Tetragonal MnCoFe5Ni from first principles

MnCoFe5Ni was derived from MnCoNi6 (P4/mmm; itself made from Ni3Fe by substitution) by replacing 83.3% of the Ni by Fe in an ordered pattern.

Method
Quantum ESPRESSO relaxed the cell in PBE, with GBRV 1.5 ultrasoft PBE pseudopotentials, cutoffs of 45 Ry for the orbitals and 360 Ry for the density, and Gaussian smearing of 0.1 eV. That geometry also served for r2SCAN (our DFT code). A copy was also relaxed with the machine-learned potential PET-OMat-S.

Computing times, on virtual CPUs of a shared Intel Xeon (Granite Rapids) server
Method | k-points | One run
PBE (Quantum ESPRESSO) | 11×11×6 | 3.9 min on 16 CPUs
r2SCAN (our DFT code) | 11×11×6 | not given
PET-OMat-S | n/a | under 1 s on 1 CPU
One run is the wall time to compute the 8-atom cell from scratch, at fixed geometry with those k-points, plus any analysis of its bands, orbitals and charges, which differs between methods.

The cell's proportions changed by 42% as it relaxed. The density of states is a broadened average over interpolated bands, and can be 20% or more from the value at the Fermi level itself. The formation energy's elemental references include antiferromagnetic fcc Mn. The spins were started parallel, and another order may lie lower.

Structure
The crystal is tetragonal (P4/mmm). Its primitive cell in extended XYZ format, in Å:
8
Lattice="4.029 0 0 0 4.029 0 0 0 5.7105" pbc="T T T"
Mn 0 0 0
Co 0 0 2.855
Fe 2.014 2.014 0
Fe 2.014 0 1.422
Fe 0 2.014 1.422
Fe 2.014 0 4.288
Fe 0 2.014 4.288
Ni 2.014 2.014 2.855

Properties
Property | Method and value
Formation energy (eV/atom) | PET-OMat-S gives 0.046
Spin moment per atom (μB) | PBE gives 2.17, r2SCAN gives 2.47
Volume per atom (Å³) | PBE gives 11.59, PET-OMat-S gives 11.34
Bulk modulus (GPa) | PET-OMat-S gives 151
Density of states within 0.4 eV of E_F (states/eV per atom) | PBE gives 1.11, r2SCAN gives 0.60

It has no band gap in PBE, and the states at the Fermi level are mainly Fe d and Mn d.

Stability
At 0 K, PET-OMat-S finds no imaginary vibration in a supercell of 64 atoms.